Relaxed structures: GeSi3O8

In GeSi3O8, one Si atom in 6 (site 1 of 2) was replaced by Al, Ga or Sb. All runs used one cell of 24 atoms, in which the atoms and the lattice relaxed.

Al substituting for Si (site 1 of 2) in GeSi3O8 (Cmmm), 1 in 6, relaxed in PBE (VASP):
24
Lattice="6.1039 0 0 0 -6.0979 0 -3.052 3.049 -5.5442" pbc="T T T"
Ge 3.052 -3.049 -5.521
O 3.052 -1.12 -5.536
O 3.052 1.12 -5.536
O -1.873 -3.049 -4.082
Al 0 -3.049 -4.144
O 1.873 -3.049 -4.082
O -1.2 0 -4.087
O 1.2 0 -4.087
Si 3.052 0 -4.138
Si 3.052 -3.049 -2.793
O 3.052 -1.168 -2.781
O 3.052 1.168 -2.781
O 0 -4.273 -2.693
O 0 -1.825 -2.693
Si 0 0 -2.747
O 1.841 -3.049 -1.477
O 4.263 -3.049 -1.477
Si 0 -3.049 -1.412
O 1.212 0 -1.436
Si 3.052 0 -1.403
O 4.892 0 -1.436
O 3.052 -4.934 -0.082
O 3.052 -1.164 -0.082
Ge 3.052 -3.049 -0.02

Ga substituting for Si (site 1 of 2) in GeSi3O8 (Cmmm), 1 in 6, relaxed in PBE (VASP):
24
Lattice="6.1483 0 0 0 -6.1249 0 -3.0741 3.0624 -5.5802" pbc="T T T"
Ge 3.074 -3.062 -5.562
O 3.074 -1.121 -5.564
O 3.074 1.121 -5.564
Ga 0 -3.062 -4.172
Si 3.074 0 -4.165
O -1.919 -3.062 -4.109
O 1.919 -3.062 -4.109
O -1.198 0 -4.114
O 1.198 0 -4.114
Si 3.074 -3.062 -2.806
O 3.074 -1.167 -2.807
Si 0 0 -2.756
O 3.074 1.167 -2.807
O 0 -4.314 -2.65
O 0 -1.811 -2.65
O 1.856 -3.062 -1.492
O 4.292 -3.062 -1.492
Si 0 -3.062 -1.399
O 1.22 0 -1.442
Si 3.074 0 -1.437
O 4.928 0 -1.442
O 3.074 -4.938 -0.142
O 3.074 -1.187 -0.142
Ge 3.074 -3.062 -0.026

Sb substituting for Si (site 1 of 2) in GeSi3O8 (Cmmm), 1 in 6, spin-polarized, relaxed in PBE (VASP):
24
Lattice="6.2784 0 0 0 -6.2059 0 -3.1392 3.1029 -5.6671" pbc="T T T"
O 3.139 -1.126 -5.628
O 3.139 1.126 -5.628
O -2.026 -3.103 -4.175
Sb 0 -3.103 -4.228
O 2.026 -3.103 -4.175
O -1.193 0 -4.18
O 1.193 0 -4.18
Si 3.139 0 -4.226
O 3.139 -1.17 -2.874
O 3.139 1.17 -2.874
Si 3.139 -3.103 -2.8
Si 0 0 -2.778
O 0 -4.379 -2.6
O 0 -1.827 -2.6
O 1.909 -3.103 -1.509
O 4.37 -3.103 -1.509
O 1.238 0 -1.466
Si 3.139 0 -1.535
O 5.04 0 -1.466
Si 0 -3.103 -1.35
O 3.139 -4.992 -0.239
O 3.139 -1.214 -0.239
Ge 3.139 -3.103 -0.042
Ge 0 0 -0.034
